Crystal record: Cs2RbMnF7 (P4/mbm)

The starting structure is that of Cs3TiF7 (P4/mbm), with Ti replaced by Mn, and the Cs on one of its sites replaced by Rb.

VASP relaxed the atoms and the lattice in PBE+U, with PBE PAW potentials (F, Mn_pv, Rb_sv, Cs_sv), a 520 eV cutoff, Gaussian smearing of 0.05 eV, U = 3.9 eV on Mn d and 3×3×4 k-points along the computed cell's own vectors. r2SCAN was run once at that geometry, with no U, from the same starting spins. The spins are collinear and spin–orbit coupling is left out, so no moment has an orbital part. An atom's moment is the part within a sphere round it, so the atoms' moments needn't add up to the cell's. In a test, such moments on V to Ni lay typically 0.2 to 0.4 μB from measured ordered moments. In a test, a search of spin orders like the one below ended with antiparallel spins for three in four known antiferromagnets, and with parallel ones for seven in eight ferromagnets.

Computing times, on virtual CPUs of a shared Intel Xeon server
Method | k-points | Work | Runs | Total CPU time
PBE+U (VASP) | 3×3×4 | 1 cell of 22 atoms, relaxed | 3 | 88 min
r2SCAN (VASP) | 3×3×4 | 1 cell of 22 atoms, fixed geometry | 1 | 80 min
A total includes any relaxation, mostly from another method's geometry, and further runs for band edges, spin states, other properties or references, whose cells and meshes can differ.

The PBE+U formation energy is against the pure elements, each relaxed by the same method but with no U on Mn. It includes the fitted corrections of Wang et al. (2021) that the Materials Project uses: −0.462 eV for each F and −1.668 eV for each Mn. In a test on known compounds, such values lay typically 0.05 eV per atom from measured enthalpies, and over 0.18 in one case of ten. It doesn't show whether the crystal is stable against other compounds.

The crystal is tetragonal, P4/mbm (No. 127), with a = 8.459 Å, c = 6.298 Å. These and the sites are of the conventional cell, and the computed one has 22 atoms.

Element | Site | Position | Spin moment in PBE+U (μB) | Spin moment in r2SCAN (μB)
F | 8k | 0.1083, 0.3917, 0.2088 | 0.00 | 0.02
F | 2b | 0, 0, 1/2 | 0.00 | 0.00
F | 4g | 0.3455, 0.1545, 0 | 0.00 | 0.02
Mn | 2d | 0, 1/2, 0 | 2.97 | 2.82
Rb | 2a | 0, 0, 0 | 0.00 | 0.00
Cs | 4h | 0.3070, 0.1930, 1/2 | 0.00 | 0.00

Property | Method and value
Net spin moment of the 22-atom cell | PBE+U gives 6.00 μB, r2SCAN gives 6.00 μB
Formation energy | PBE+U gives −2.905 eV/atom
Volume | PBE+U gives 20.48 Å³ per atom

In PBE+U the state given has parallel spins, and a gap at the computed k-points. Its spins started with sizes of 5 μB on Mn. The crystal was first relaxed from a start with parallel spins, and one other pattern of signs was then tried at that geometry. The first state is the one given. The other had antiparallel spins that cancel, and lay within 1 meV per atom of Mn of it, above or below. So small a difference leaves the true order open. The relaxation kept the symmetry of the atoms and their starting spins. Any distortions of under 0.02 Å were then averaged out.